Relaxed structures: AsF5

Biaxial strain was applied to AsF5 in the (001) plane. Positive strain is tensile. The atoms and the rest of the lattice relaxed, so that the only stress is the imposed one.

AsF5 (I4/m), unstable to distortion according to a learned potential, relaxed in rev-vdW-DF2 (Quantum ESPRESSO) (doubtful):
{"group": "I4/m", "cell": {"a": 6.444, "c": 3.875}, "sites": [["As", "2a", 0, 0, 0], ["F", "2b", 0, 0, 0.5], ["F", "8h", 0.0669, 0.738, 0]]}

AsF5 (I4/m), -0.5% biaxial strain in the (001) plane, relaxed in rev-vdW-DF2 (Quantum ESPRESSO) (doubtful):
{"group": "I4/m", "cell": {"a": 6.411, "c": 3.876}, "sites": [["As", "2a", 0, 0, 0], ["F", "2b", 0, 0, 0.5], ["F", "8h", 0.0675, 0.7367, 0]]}

AsF5 (I4/m), +0.5% biaxial strain in the (001) plane, relaxed in rev-vdW-DF2 (Quantum ESPRESSO) (doubtful):
{"group": "I4/m", "cell": {"a": 6.476, "c": 3.874}, "sites": [["As", "2a", 0, 0, 0], ["F", "2b", 0, 0, 0.5], ["F", "8h", 0.0664, 0.7392, 0]]}

AsF5 (I4/m), +1% biaxial strain in the (001) plane, relaxed in rev-vdW-DF2 (Quantum ESPRESSO) (doubtful):
{"group": "I4/m", "cell": {"a": 6.508, "c": 3.873}, "sites": [["As", "2a", 0, 0, 0], ["F", "2b", 0, 0, 0.5], ["F", "8h", 0.0659, 0.7404, 0]]}

AsF5 (I4/m), +1% biaxial strain in the (001) plane, other dimensions held, relaxed in rev-vdW-DF2 (Quantum ESPRESSO) (doubtful):
{"group": "I4/m", "cell": {"a": 6.508, "c": 3.875}, "sites": [["As", "2a", 0, 0, 0], ["F", "2b", 0, 0, 0.5], ["F", "8h", 0.0659, 0.7404, 0]]}
